Relaxed structures: NaBiS2

The outermost plane of Bi on both faces of a (11-20) film of NaBiS2 was replaced by Ti, Y or Sb. The film has 16 atoms in its cell. They relaxed, at the in-plane lattice that an earlier step gave it.

A (11-20) film of NaBiS2, about 8 Å thick ({110} on the underlying cubic axes), relaxed in PBEsol (Quantum ESPRESSO):
16
Lattice="7.1088 0.0001 0 -2.2652 6.5708 0 0 0 19.0198" pbc="T T F"
Na 3.554 0 6.529
S 1.119 1.61 6.547
S 3.724 4.961 6.547
Bi -1.133 3.285 6.638
Bi 0 0 8.236
S 4.828 1.704 8.304
Na 2.422 3.285 8.346
S 0.015 4.867 8.304
Na 3.554 0 10.674
S 1.148 1.582 10.716
S 3.696 4.989 10.716
Bi -1.133 3.285 10.783
Bi 0 0 12.381
S 4.857 1.675 12.473
Na 2.422 3.285 12.491
S -0.013 4.896 12.473

A (11-20) film of NaBiS2, about 8 Å thick ({110} on the underlying cubic axes), with Ti for the outermost Bi, relaxed in PBEsol (Quantum ESPRESSO):
16
Lattice="7.1088 0.0001 0 -2.2652 6.5708 0 0 0 18.969" pbc="T T F"
Na 3.554 0 6.488
S 0.509 2.079 6.547
S 4.334 4.492 6.547
Ti -1.133 3.285 7.573
Bi 0 0 8.255
Na 2.422 3.285 8.334
S 4.759 1.477 8.457
S 0.084 5.094 8.457
S 1.217 1.809 10.512
S 3.627 4.762 10.512
Na 3.554 0 10.635
Bi -1.133 3.285 10.714
Ti 0 0 11.396
S 5.467 1.207 12.422
S -0.623 5.364 12.422
Na 2.422 3.285 12.481

A (11-20) film of NaBiS2, about 8 Å thick ({110} on the underlying cubic axes), with Y for the outermost Bi, relaxed in PBEsol (Quantum ESPRESSO):
16
Lattice="7.1088 0.0001 0 -2.2652 6.5708 0 0 0 18.969" pbc="T T F"
S 0.938 1.73 6.352
S 3.906 4.841 6.352
Na 3.554 0 6.59
Y -1.133 3.285 6.894
Bi 0 0 8.107
Na 2.422 3.285 8.338
S 4.817 1.609 8.431
S 0.027 4.962 8.431
S 1.159 1.676 10.538
S 3.684 4.895 10.538
Na 3.554 0 10.631
Bi -1.133 3.285 10.862
Y 0 0 12.075
Na 2.422 3.285 12.379
S 5.038 1.556 12.617
S -0.195 5.015 12.617

A (11-20) film of NaBiS2, about 8 Å thick ({110} on the underlying cubic axes), with Sb for the outermost Bi, relaxed in PBEsol (Quantum ESPRESSO):
16
Lattice="7.1088 0.0001 0 -2.2652 6.5708 0 0 0 18.969" pbc="T T F"
Na 3.554 0 6.439
S 1.079 1.651 6.573
Sb -1.133 3.285 6.602
S 3.764 4.919 6.573
Bi 0 0 8.225
S 4.854 1.746 8.182
S -0.01 4.825 8.182
Na 2.422 3.285 8.333
Na 3.554 0 10.636
Bi -1.133 3.285 10.744
S 1.122 1.539 10.787
S 3.721 5.032 10.787
Sb 0 0 12.367
S 4.897 1.634 12.396
S -0.053 4.937 12.396
Na 2.422 3.285 12.53
